Monoclinic BaCrSiO5 from first principles

The starting structure is that of CaSnSiO5 (C2/c), with Sn replaced by Cr, and Ca replaced by Ba.

VASP relaxed the atoms and the lattice in PBE+U, with PBE PAW potentials (O, Si, Cr_pv, Ba_sv_GW), a 520 eV cutoff, Gaussian smearing of 0.05 eV, U = 3.7 eV on Cr d and 4×4×4 k-points along the computed cell's own vectors. r2SCAN was run once at that geometry, with no U, from the same starting spins. Its potential for Cr has the 3p shell in the core. The spins are collinear and spin–orbit coupling is left out, so no moment has an orbital part. An atom's moment is the part within a sphere round it, so the atoms' moments needn't add up to the cell's. In a test, such moments on V to Ni lay typically 0.2 to 0.4 μB from measured ordered moments. In a test, a search of spin orders like the one below ended with antiparallel spins for three in four known antiferromagnets, and with parallel ones for seven in eight ferromagnets.

Computing times, on virtual CPUs of a shared server
Method | k-points | Work | Runs | Total CPU time
PBE+U (VASP) | 4×4×4 | 1 cell of 16 atoms, relaxed | 3 | 76 min
r2SCAN (VASP) | 4×4×4 | 1 cell of 16 atoms, fixed geometry | 1 | 28 min
A total includes any relaxation, mostly from another method's geometry, and further runs for band edges, spin states, other properties or references, whose cells and meshes can differ.

The PBE+U formation energy is against the pure elements, each relaxed by the same method but with no U on Cr. It includes the fitted corrections of Wang et al. (2021) that the Materials Project uses: −0.687 eV for each O and −1.999 eV for each Cr. In a test on known compounds, such values lay typically 0.05 eV per atom from measured enthalpies, and over 0.18 in one case of ten. It doesn't show whether the crystal is stable against other compounds.

Property | Method and value
Net spin moment of the 16-atom cell | PBE+U gives 4.00 μB, r2SCAN gives 4.00 μB
Formation energy | PBE+U gives −2.819 eV/atom
Volume | PBE+U gives 13.01 Å³ per atom

In PBE+U the state given has parallel spins, and a gap at the computed k-points. Its spins started with sizes of 4 μB on Cr. The crystal was first relaxed from a start with parallel spins, and one other pattern of signs was then tried at that geometry. The first state is the one given. The other had antiparallel spins that cancel, and lay 156 meV per atom of Cr above it. An order that wasn't tried may lie lower. The relaxation kept the symmetry of the atoms and their starting spins. Any distortions of under 0.02 Å were then averaged out.

The crystal is monoclinic, C2/c (No. 15), with a = 6.892 Å, b = 9.190 Å, c = 7.165 Å, β = 113.5°. These and the sites are of the conventional cell, and the computed one has 16 atoms.

Element | Site | Position | Spin moment in PBE+U (μB) | Spin moment in r2SCAN (μB)
O | 8f | 0.0865, 0.7030, 0.1091 | −0.02 | 0.00
O | 8f | 0.3085, 0.4167, 0.1024 | −0.02 | 0.00
O | 4e | 0, 0.4543, 1/4 | −0.33 | −0.25
Si | 4e | 0, 0.1932, 3/4 | 0.00 | 0.00
Cr | 4b | 0, 1/2, 0 | 2.41 | 2.22
Ba | 4e | 0, 0.1641, 1/4 | −0.01 | 0.00